Relaxed structures: Cd7Se6Te

In Cd7Se6Te, every Cd atom was replaced by Zn or Pb. Each began in the structure of Cd7Se6Te, and the atoms and the lattice relaxed within its symmetry.

Cd7Se6Te (R3m), relaxed in PBEsol (VASP):
{"group": "R3m", "cell": {"a": 4.347, "c": 74.55}, "sites": [["Cd", "3a", 0, 0, 0.0017], ["Cd", "3a", 0, 0, 0.142], ["Cd", "3a", 0, 0, 0.2884], ["Cd", "3a", 0, 0, 0.4285], ["Cd", "3a", 0, 0, 0.5689], ["Cd", "3a", 0, 0, 0.7151], ["Cd", "3a", 0, 0, 0.8554], ["Se", "3a", 0, 0, 0.0371], ["Se", "3a", 0, 0, 0.1774], ["Se", "3a", 0, 0, 0.3236], ["Se", "3a", 0, 0, 0.4639], ["Se", "3a", 0, 0, 0.7505], ["Se", "3a", 0, 0, 0.8908], ["Te", "3a", 0, 0, 0.6066]]}

Zn7Se6Te (R3m), relaxed in PBEsol (VASP):
{"group": "R3m", "cell": {"a": 4.033, "c": 69.118}, "sites": [["Se", "3a", 0, 0, 0.1093], ["Se", "3a", 0, 0, 0.2495], ["Se", "3a", 0, 0, 0.5361], ["Se", "3a", 0, 0, 0.6764], ["Se", "3a", 0, 0, 0.8227], ["Se", "3a", 0, 0, 0.9629], ["Te", "3a", 0, 0, 0.3933], ["Zn", "3a", 0, 0, 0.1446], ["Zn", "3a", 0, 0, 0.2849], ["Zn", "3a", 0, 0, 0.4311], ["Zn", "3a", 0, 0, 0.5714], ["Zn", "3a", 0, 0, 0.7115], ["Zn", "3a", 0, 0, 0.858], ["Zn", "3a", 0, 0, 0.9983]]}

Pb7Se6Te (R3m), unstable to distortion according to a learned potential, relaxed in PBEsol (VASP):
{"group": "R3m", "cell": {"a": 4.228, "c": 101.548}, "sites": [["Pb", "3a", 0, 0, 0.0028], ["Pb", "3a", 0, 0, 0.1437], ["Pb", "3a", 0, 0, 0.289], ["Pb", "3a", 0, 0, 0.4301], ["Pb", "3a", 0, 0, 0.5709], ["Pb", "3a", 0, 0, 0.7165], ["Pb", "3a", 0, 0, 0.8573], ["Se", "3a", 0, 0, 0.0353], ["Se", "3a", 0, 0, 0.1762], ["Se", "3a", 0, 0, 0.3217], ["Se", "3a", 0, 0, 0.4626], ["Se", "3a", 0, 0, 0.7489], ["Se", "3a", 0, 0, 0.8898], ["Te", "3a", 0, 0, 0.6052]]}
